Relaxed structures: Hf3CdC2

Biaxial strain was applied to Hf3CdC2 in the (11-20) plane. Positive strain is tensile. Indices refer to the conventional cell of the ordered crystal (P63/mmc). The atoms and the rest of the lattice relaxed, so that the only stress is the imposed one.

Hf3CdC2 (P63/mmc), +0.8% biaxial strain in the (11-20) plane, relaxed in r2SCAN (VASP):
{"group": "Cmcm", "cell": {"a": 3.277, "b": 5.742, "c": 20.431}, "sites": [["C", "8f", 0, 0.3334, 0.5682], ["Cd", "4c", 0, 0.0021, 0.25], ["Hf", "4a", 0, 0, 0], ["Hf", "8f", 0, 0.3337, 0.125]]}

Hf3CdC2 (P63/mmc), +0.8% biaxial strain in the (11-20) plane, relaxed in PBEsol (VASP):
{"group": "Cmcm", "cell": {"a": 3.255, "b": 5.707, "c": 20.279}, "sites": [["C", "8f", 0, 0.3333, 0.5681], ["Cd", "4c", 0, 0.0027, 0.25], ["Hf", "4a", 0, 0, 0], ["Hf", "8f", 0, 0.334, 0.1252]]}

Hf3CdC2 (P63/mmc), +1.6% biaxial strain in the (11-20) plane, relaxed in r2SCAN (VASP):
{"group": "Cmcm", "cell": {"a": 3.265, "b": 5.788, "c": 20.593}, "sites": [["C", "8f", 0, 0.3336, 0.5679], ["Cd", "4c", 0, 0.0037, 0.25], ["Hf", "4a", 0, 0, 0], ["Hf", "8f", 0, 0.3339, 0.1243]]}

Hf3CdC2 (P63/mmc), +1.6% biaxial strain in the (11-20) plane, relaxed in PBEsol (VASP):
{"group": "Cmcm", "cell": {"a": 3.244, "b": 5.752, "c": 20.44}, "sites": [["C", "8f", 0, 0.3333, 0.5679], ["Cd", "4c", 0, 0.0047, 0.25], ["Hf", "4a", 0, 0, 0], ["Hf", "8f", 0, 0.3345, 0.1245]]}

Hf3CdC2 (P63/mmc), +2.4% biaxial strain in the (11-20) plane, relaxed in r2SCAN (VASP):
{"group": "Cmcm", "cell": {"a": 3.255, "b": 5.834, "c": 20.755}, "sites": [["C", "8f", 0, 0.3339, 0.5676], ["Cd", "4c", 0, 0.0047, 0.25], ["Hf", "4a", 0, 0, 0], ["Hf", "8f", 0, 0.3339, 0.1235]]}

Hf3CdC2 (P63/mmc), +2.4% biaxial strain in the (11-20) plane, relaxed in PBEsol (VASP):
{"group": "Cmcm", "cell": {"a": 3.233, "b": 5.798, "c": 20.601}, "sites": [["C", "8f", 0, 0.3334, 0.5676], ["Cd", "4c", 0, 0.0062, 0.25], ["Hf", "4a", 0, 0, 0], ["Hf", "8f", 0, 0.3349, 0.1237]]}

Hf3CdC2 (P63/mmc), +2.4% biaxial strain in the (11-20) plane, other dimensions held, relaxed in r2SCAN (VASP):
{"group": "Cmcm", "cell": {"a": 3.289, "b": 5.834, "c": 20.755}, "sites": [["C", "8f", 0, 0.3338, 0.5676], ["Cd", "4c", 0, 0.0031, 0.25], ["Hf", "4a", 0, 0, 0], ["Hf", "8f", 0, 0.3336, 0.1233]]}

Hf3CdC2 (P63/mmc), +2.4% biaxial strain in the (11-20) plane, other dimensions held, relaxed in PBEsol (VASP):
{"group": "Cmcm", "cell": {"a": 3.269, "b": 5.798, "c": 20.601}, "sites": [["C", "8f", 0, 0.3335, 0.5675], ["Cd", "4c", 0, 0.0042, 0.25], ["Hf", "4a", 0, 0, 0], ["Hf", "8f", 0, 0.3343, 0.1234]]}
